Magnetic moments of KYCrO4 (Pbcm)

The starting structure is that of KSmTiO4 (Pbcm), with Ti replaced by Cr, and Sm replaced by Y.

Method
VASP relaxed the atoms and the lattice in PBE+U, with PBE PAW potentials (O, K_sv, Cr_pv, Y_sv), a 520 eV cutoff, Gaussian smearing of 0.05 eV, U = 3.7 eV on Cr d and 2×4×4 k-points along the computed cell's own vectors. r2SCAN was run once at that geometry, with no U, from the same starting spins. Its potential for Cr has the 3p shell in the core. The spins are collinear and spin–orbit coupling is left out, so no moment has an orbital part. An atom's moment is the part within a sphere round it, so the atoms' moments needn't add up to the cell's. In a test, such moments on V to Ni lay typically 0.2 to 0.4 μB from measured ordered moments. In a test, a search of spin orders like the one below ended with antiparallel spins for three in four known antiferromagnets, and with parallel ones for seven in eight ferromagnets.

Computing times, on virtual CPUs of a shared server
Method | k-points | Work | Runs | Total CPU time
PBE+U (VASP) | 2×4×4 | 1 cell of 28 atoms, relaxed | 7 | 8.7 h
r2SCAN (VASP) | 2×4×4 | 1 cell of 28 atoms, fixed geometry | 1 | 2.3 h
A total includes any relaxation, mostly from another method's geometry, and further runs for band edges, spin states, other properties or references, whose cells and meshes can differ.

A machine-learned potential finds that the relaxed structure, once disturbed, distorts and gains about 6 meV per atom or more. The PBE+U formation energy is against the pure elements, each relaxed by the same method but with no U on Cr. It includes the fitted corrections of Wang et al. (2021) that the Materials Project uses: −0.687 eV for each O and −1.999 eV for each Cr. In a test on known compounds, such values lay typically 0.05 eV per atom from measured enthalpies, and over 0.18 in one case of ten. It doesn't show whether the crystal is stable against other compounds.

Structure
The crystal is orthorhombic (Pbcm). Its 28-atom cell in JSON:
{"lattice_angstrom": [[12.587, 0.0, 0.0], [0.0, 5.5183, 0.0], [0.0, 0.0, 5.412]], "species": ["O", "O", "O", "O", "O", "O", "O", "O", "O", "O", "O", "O", "O", "O", "O", "O", "K", "K", "K", "K", "Cr", "Cr", "Cr", "Cr", "Y", "Y", "Y", "Y"], "fractional": [[0.9352, 0.5641, 0.25], [0.0648, 0.4359, 0.75], [0.0648, 0.0641, 0.25], [0.9352, 0.9359, 0.75], [0.3758, 0.9677, 0.25], [0.6242, 0.0323, 0.75], [0.6242, 0.4677, 0.25], [0.3758, 0.5323, 0.75], [0.7732, 0.75, 0.0], [0.2268, 0.25, 0.0], [0.2268, 0.25, 0.5], [0.7732, 0.75, 0.5], [0.1986, 0.75, 0.0], [0.8014, 0.25, 0.0], [0.8014, 0.25, 0.5], [0.1986, 0.75, 0.5], [0.3998, 0.4818, 0.25], [0.6002, 0.5182, 0.75], [0.6002, 0.9818, 0.25], [0.3998, 0.0182, 0.75], [0.7626, 0.4939, 0.25], [0.2374, 0.5061, 0.75], [0.2374, 0.9939, 0.25], [0.7626, 0.0061, 0.75], [0.8954, 0.9728, 0.25], [0.1046, 0.0272, 0.75], [0.1046, 0.4728, 0.25], [0.8954, 0.5272, 0.75]]}

Spin moments in μB, in the same order of atoms:
PBE+U: −0.01 −0.01 0.01 0.01 0.09 0.09 −0.09 −0.09 0.00 0.00 0.00 0.00 0.00 0.00 0.00 0.00 0.00 0.00 0.00 0.00 2.07 2.07 −2.07 −2.07 0.00 0.00 0.00 0.00
r2SCAN: 0.01 0.01 −0.01 −0.01 −0.08 −0.08 0.08 0.08 0.00 0.00 0.00 0.00 0.00 0.00 0.00 0.00 0.00 0.00 0.00 0.00 −1.97 −1.97 1.97 1.97 0.00 0.00 0.00 0.00

Results
Net spin moment of the 28-atom cell: PBE+U gives 0.00 μB, r2SCAN gives 0.01 μB
Formation energy: PBE+U gives −2.718 eV/atom
Volume: PBE+U gives 13.43 Å³ per atom

In PBE+U the state given has antiparallel spins that cancel, and a gap at the computed k-points. Its spins started with sizes of 4 μB on Cr. The crystal was first relaxed from a start with parallel spins, and two other patterns of signs were then tried at that geometry. The lower lay 5 meV per atom of Cr below the first state, so it was relaxed in its turn and is the one given. The first had parallel spins, with a net moment of 8.00 μB for this cell. So small a difference leaves the true order open. The relaxation kept the symmetry of the atoms and their starting spins. Any distortions of under 0.02 Å were then averaged out.